Mg3GeSe4 (I-42m)

This crystal was derived from Mg3SnSe4 (I-42m) by replacing Sn by Ge.

Method
r2SCAN: meta-GGA DFT (our DFT code), gave the structure
HSE06: hybrid DFT (VASP), at the r2SCAN geometry
PBEsol: plane-wave DFT (our DFT code), relaxed for itself
PET-OMAD-S: machine-learned potential, relaxed for itself

Computing times, on virtual CPUs of a shared AMD EPYC server
Method | k-points | One run
r2SCAN (our DFT code) | 5×5×5 | 44 s on 1 CPU
PBEsol (our DFT code) | 5×5×5 | 34 s on 1 CPU
rMS-RPBEl (VASP) | 5×5×5 | not given
r2SCAN+D3(BJ) (GPAW) | 5×5×5 | not given
HSE06 (VASP) | 3×3×3 | not given
HISS (our DFT code) | 3×3×3 | 78 s on 1 CPU
PET-OMAD-S | n/a | under 1 s on 1 CPU
One run is the wall time to compute the 8-atom cell from scratch, at fixed geometry with those k-points, plus any analysis of its bands, orbitals and charges, which differs between methods.

Structure
data_Mg3GeSe4
_symmetry_space_group_name_H-M 'I-42m'
_symmetry_Int_Tables_number 121
_cell_length_a 6.046
_cell_length_b 6.046
_cell_length_c 12.078
_cell_angle_alpha 90
_cell_angle_beta 90
_cell_angle_gamma 90
loop_
_atom_site_label
_atom_site_fract_x
_atom_site_fract_y
_atom_site_fract_z
Mg1 0 0 0
Mg2 0 0.5 0.25
Se1 0.2614 0.2614 0.3702
Ge1 0 0 0.5

Mg has 4 Se at 2.57 to 2.59 Å; Ge has 4 Se at 2.73 Å.

Stability
At 0 K, r2SCAN finds no imaginary vibration at the zone centre, though PBEsol finds almost no stiffness against one strain.

Properties
Property | Method and value
Band gap (eV) | r2SCAN gives 1.44, HSE06 gives 1.80, PBEsol gives 1.11
Formation energy (eV/atom) | r2SCAN gives −1.042, PBEsol gives −0.866, PET-OMAD-S gives −0.865
Volume per atom (Å³) | r2SCAN gives 27.59, PBEsol gives 27.32, PET-OMAD-S gives 27.38
Mean static permittivity | r2SCAN gives 9.8, PBEsol gives 10.2
Harmonic-mean electron mass (m_e) | r2SCAN gives 0.528, PBEsol gives 0.506
Harmonic-mean hole mass (m_e) | r2SCAN gives 0.77, PBEsol gives 0.73
Mean electronic permittivity | r2SCAN gives 5.56, PBEsol gives 6.27

In r2SCAN the gap is indirect; the valence edge is mainly Se p and Ge s; the conduction edge is mainly Ge p and Mg p.